Relaxed structures: Ru3Ir

Films of Ru3Ir with (100) faces were cut to different thicknesses. Each has the bulk's composition, and bare surfaces. Indices refer to the conventional cell of the ordered crystal (Pmmn). On the hexagonal axes of the simpler crystal in which Ru and Ir aren't told apart, (100) is of the type {0001}. The in-plane lattice was held at the bulk's, and all atoms relaxed.

Ru3Ir (Pmmn), relaxed in r2SCAN (VASP):
{"group": "Pmmn", "origin": 2, "cell": {"a": 4.293, "b": 5.431, "c": 4.708}, "sites": [["Ir", "2b", 0.25, 0.75, 0.1664], ["Ru", "2a", 0.25, 0.25, 0.1683], ["Ru", "4e", 0.25, 0.5007, 0.6657]]}

Ru3Ir (Pmmn), relaxed in PBEsol (Quantum ESPRESSO):
{"group": "Pmmn", "origin": 2, "cell": {"a": 4.269, "b": 5.397, "c": 4.678}, "sites": [["Ir", "2b", 0.25, 0.75, 0.1664], ["Ru", "2a", 0.25, 0.25, 0.1682], ["Ru", "4e", 0.25, 0.5005, 0.6657]]}

Ru3Ir (Pmmn), relaxed in r2SCAN-L (VASP):
{"group": "Pmmn", "origin": 2, "cell": {"a": 4.318, "b": 5.46, "c": 4.732}, "sites": [["Ir", "2b", 0.25, 0.75, 0.1663], ["Ru", "2a", 0.25, 0.25, 0.1683], ["Ru", "4e", 0.25, 0.5006, 0.6656]]}

Ru3Ir (Pmmn), relaxed in MS-B86bl (VASP):
{"group": "Pmmn", "origin": 2, "cell": {"a": 4.28, "b": 5.406, "c": 4.685}, "sites": [["Ir", "2b", 0.25, 0.75, 0.1667], ["Ru", "2a", 0.25, 0.25, 0.1672], ["Ru", "4e", 0.25, 0.5005, 0.6661]]}

The (100) surface of Ru3Ir (Pmmn), 4.3 Å film, relaxed in r2SCAN (VASP):
8
Lattice="5.431 0 0 0 4.7076 0 0 0 15.1359" pbc="T T F"
Ru 1.391 1.629 6.549
Ru 4.04 1.629 6.549
Ru 0 3.864 6.578
Ir 2.716 3.896 6.563
Ir 0 0.812 8.573
Ru 2.716 0.844 8.558
Ru 1.324 3.079 8.587
Ru 4.107 3.079 8.587

The (100) surface of Ru3Ir (Pmmn), 4.3 Å film, relaxed in PBEsol (Quantum ESPRESSO):
8
Lattice="5.3967 0 0 0 4.6778 0 0 0 15.1359" pbc="T T F"
Ru 1.379 1.607 6.556
Ru 4.017 1.607 6.556
Ru 0 3.849 6.581
Ir 2.698 3.874 6.566
Ir 0 0.804 8.57
Ru 2.698 0.829 8.555
Ru 1.319 3.071 8.58
Ru 4.078 3.071 8.58

The (100) surface of Ru3Ir (Pmmn), 4.3 Å film, relaxed in MS-B86bl (VASP):
8
Lattice="5.4063 0 0 0 4.6854 0 0 0 15.1359" pbc="T T F"
Ru 1.384 1.61 6.551
Ru 4.023 1.61 6.551
Ru 0 3.858 6.572
Ir 2.703 3.879 6.569
Ir 0 0.806 8.567
Ru 2.703 0.827 8.564
Ru 1.32 3.076 8.585
Ru 4.087 3.076 8.585

The (100) surface of Ru3Ir (Pmmn), 6.4 Å film, relaxed in r2SCAN (VASP):
12
Lattice="5.431 0 0 0 4.7076 0 0 0 17.2719" pbc="T T F"
Ir 2.716 3.903 6.537
Ru 1.382 1.598 6.558
Ru 4.049 1.598 6.558
Ru 0 3.881 6.556
Ir 0 0.768 8.636
Ru 2.716 0.786 8.636
Ru 1.356 3.149 8.636
Ru 4.075 3.149 8.636
Ru 1.382 1.598 10.714
Ru 4.049 1.598 10.714
Ru 0 3.881 10.715
Ir 2.716 3.903 10.735

The (100) surface of Ru3Ir (Pmmn), 6.4 Å film, relaxed in PBEsol (Quantum ESPRESSO):
12
Lattice="5.3967 0 0 0 4.6778 0 0 0 17.2719" pbc="T T F"
Ru 1.369 1.583 6.568
Ru 4.027 1.583 6.568
Ru 0 3.863 6.569
Ir 2.698 3.883 6.551
Ir 0 0.766 8.636
Ru 2.698 0.782 8.636
Ru 1.348 3.125 8.636
Ru 4.049 3.125 8.636
Ru 1.369 1.583 10.704
Ru 4.027 1.583 10.704
Ru 0 3.863 10.703
Ir 2.698 3.883 10.721

The (100) surface of Ru3Ir (Pmmn), 6.4 Å film, relaxed in MS-B86bl (VASP):
12
Lattice="5.4063 0 0 0 4.6854 0 0 0 17.2719" pbc="T T F"
Ir 2.703 3.885 6.55
Ru 1.373 1.586 6.56
Ru 4.033 1.586 6.56
Ru 0 3.873 6.558
Ir 0 0.767 8.636
Ru 2.703 0.781 8.636
Ru 1.347 3.133 8.636
Ru 4.059 3.133 8.636
Ru 1.373 1.586 10.712
Ru 4.033 1.586 10.712
Ru 0 3.873 10.714
Ir 2.703 3.885 10.722

The (100) surface of Ru3Ir (Pmmn), 8.5 Å film, relaxed in r2SCAN (VASP):
16
Lattice="5.431 0 0 0 4.7076 0 0 0 19.4078" pbc="T T F"
Ir 2.716 3.919 6.537
Ru 1.377 1.586 6.556
Ru 4.054 1.586 6.556
Ru 0 3.902 6.558
Ir 0 0.78 8.625
Ru 2.716 0.792 8.63
Ru 1.36 3.139 8.63
Ru 4.071 3.139 8.63
Ru 1.355 1.568 10.778
Ru 4.076 1.568 10.778
Ru 0 3.915 10.778
Ir 2.716 3.928 10.783
Ir 0 0.789 12.87
Ru 2.716 0.806 12.85
Ru 1.338 3.122 12.852
Ru 4.093 3.122 12.852

The (100) surface of Ru3Ir (Pmmn), 8.5 Å film, relaxed in PBEsol (Quantum ESPRESSO):
16
Lattice="5.3967 0 0 0 4.6778 0 0 0 19.4078" pbc="T T F"
Ru 1.364 1.574 6.57
Ru 4.033 1.574 6.57
Ru 0 3.877 6.572
Ir 2.698 3.894 6.555
Ir 0 0.775 8.634
Ru 2.698 0.788 8.638
Ru 1.351 3.118 8.636
Ru 4.046 3.118 8.636
Ru 1.347 1.56 10.771
Ru 4.049 1.56 10.771
Ru 0 3.89 10.77
Ir 2.698 3.903 10.774
Ru 2.698 0.801 12.836
Ru 1.334 3.104 12.838
Ru 4.062 3.104 12.838
Ir 0 0.783 12.853

The (100) surface of Ru3Ir (Pmmn), 8.5 Å film, relaxed in MS-B86bl (VASP):
16
Lattice="5.4063 0 0 0 4.6854 0 0 0 19.4078" pbc="T T F"
Ru 1.371 1.576 6.558
Ru 4.036 1.576 6.558
Ru 0 3.89 6.558
Ir 2.703 3.901 6.55
Ir 0 0.778 8.625
Ru 2.703 0.784 8.636
Ru 1.354 3.126 8.635
Ru 4.052 3.126 8.635
Ru 1.349 1.559 10.772
Ru 4.057 1.559 10.772
Ru 0 3.901 10.772
Ir 2.703 3.907 10.783
Ru 2.703 0.796 12.849
Ru 1.333 3.109 12.85
Ru 4.074 3.109 12.85
Ir 0 0.784 12.857
